Crystal record: KAuSeS (I4/m)

KAuSeS was built from KAuSe2 (P4/mbm) by replacing 50% of the Se by S in an ordered pattern.

How was it computed?
VASP relaxed the cell in HSE06, with PBE PAW potentials (S, K_sv, Se, Au), a 450 eV cutoff, Gaussian smearing of 0.02 eV, 25% exact exchange screened at 0.2 1/Å, and energies, forces and stresses corrected to twice the k-points along each axis by r2SCAN's change. A copy was also relaxed with r2SCAN (VASP) and the machine-learned potential MACE-MPA-0.

Computing times, on virtual CPUs of a shared Intel Xeon server
Method | k-points | One run
HSE06 (VASP) | 2×2×2 | 4.1 min on 6 CPUs
r2SCAN (VASP) | 4×4×4 | 5.8 min on 2 CPUs
SCAN (VASP) | 4×4×4 | 15 min on 1 CPU
v2-sregTM (VASP) | 4×4×4 | 6.4 min on 1 CPU
DD-PBE0 (VASP) | 2×2×2 | 4.9 min on 4 CPUs
MACE-MPA-0 | n/a | under 1 s on 1 CPU
One run is the wall time to compute the 16-atom cell from scratch, at fixed geometry with those k-points, plus any analysis of its bands, orbitals and charges, which differs between methods. One run of DD-PBE0 (VASP) leaves out the run for its permittivity. Semilocal runs correct the energies, forces and stresses of HSE06 (VASP) for a coarse k-mesh, and a single run's time leaves them out.

The formation energy's elemental references include the S8 molecule. The HSE06 k-mesh is coarse, which can put its gap about 0.05 eV off.

What does the calculation predict?
Band gap (eV): HSE06 gives 1.94, r2SCAN gives 1.13
Formation energy (eV/atom): HSE06 gives −0.615, r2SCAN gives −0.706, MACE-MPA-0 gives −0.589
Volume per atom (Å³): HSE06 gives 27.11, r2SCAN gives 26.38, MACE-MPA-0 gives 28.63
Bulk modulus (GPa): MACE-MPA-0 gives 19

In HSE06 the gap is indirect; the valence edge is mainly Se p and S p.

What is known of its stability?
At 0 K, MACE-MPA-0 finds no imaginary vibration at the zone centre. Its HSE06 energy of mixing from KAuSe2 and KAuS2 in the P4/mbm structure is +4 meV/atom.

Where are the atoms?
The crystal is tetragonal (I4/m). Its primitive cell in extended XYZ format, in Å:
16
Lattice="0 0 7.1892 7.7671 0 3.5946 0 7.7671 3.5946" pbc="T T T"
K 0 0 0
K 0 0 3.595
K 3.884 3.884 7.255
K 3.884 3.884 10.718
S 1.087 4.95 8.987
S 6.681 2.817 8.987
S 2.817 1.087 8.987
S 4.95 6.681 8.987
Se 1.205 5.091 5.392
Se 6.562 2.676 5.392
Se 2.676 1.205 5.392
Se 5.091 6.562 12.581
Au 0 3.884 7.189
Au 0 3.884 3.595
Au 3.884 0 7.189
Au 3.884 0 3.595